Orthorhombic Ti2CdSi from first principles

This crystal was derived from Ti2CdSi (Pmmm; itself made from TiGa by substitution) by rearranging the Si and Cd atoms into a pattern of space group Imma.

Method
PBEsol: plane-wave DFT, gave the structure
PET-OMAD-S: machine-learned potential, relaxed for itself
r2SCAN: meta-GGA DFT, relaxed for itself

Computing times, on virtual CPUs of a shared Intel Xeon (Granite Rapids) server
Method | k-points | One run
PBEsol | 5×5×5 | 2.5 min on 1 CPU
r2SCAN | 5×5×5 | 71 s on 1 CPU
PET-OMAD-S | n/a | under 1 s on 1 CPU
One run is the wall time to compute the 16-atom cell from scratch, at fixed geometry with those k-points, plus any analysis of its bands, orbitals and charges, which differs between methods.

The density of states is a broadened average over interpolated bands, and can be 20% or more from the value at the Fermi level itself.

Structure
The crystal is orthorhombic (Imma). Its primitive cell in fractional coordinates:
a, b, c = 6.92, 6.92, 6.92 Å; α, β, γ = 111.53°, 106.82°, 110.11°
Si 0.744 0.75 0.494
Si 0 0.5 0.5
Si 0.256 0.25 0.506
Si 0 0 0
Cd 0.5 0 0.5
Cd 0.2611 0.75 0.0111
Cd 0.5 0.5 0
Cd 0.7389 0.25 0.9889
Ti 0 0.2339 0.7339
Ti 0.2226 0.9748 0.7478
Ti 0.5 0.7339 0.7339
Ti 0.773 0.5252 0.7478
Ti 0.7774 0.0252 0.2522
Ti 0 0.7661 0.2661
Ti 0.227 0.4748 0.2522
Ti 0.5 0.2661 0.2661

Stability
At 0 K, PBEsol finds no imaginary vibration at the zone centre.

Properties
Formation energy (eV/atom): PBEsol gives −0.312, PET-OMAD-S gives −0.323, r2SCAN gives −0.261
Volume per atom (Å³): PBEsol gives 15.91, PET-OMAD-S gives 15.92, r2SCAN gives 16.32
Bulk modulus (GPa): PET-OMAD-S gives 119
Density of states within 0.4 eV of E_F (states/eV per atom): PBEsol gives 0.83, r2SCAN gives 0.76

It has no band gap in PBEsol, and the states at the Fermi level are mainly Ti d.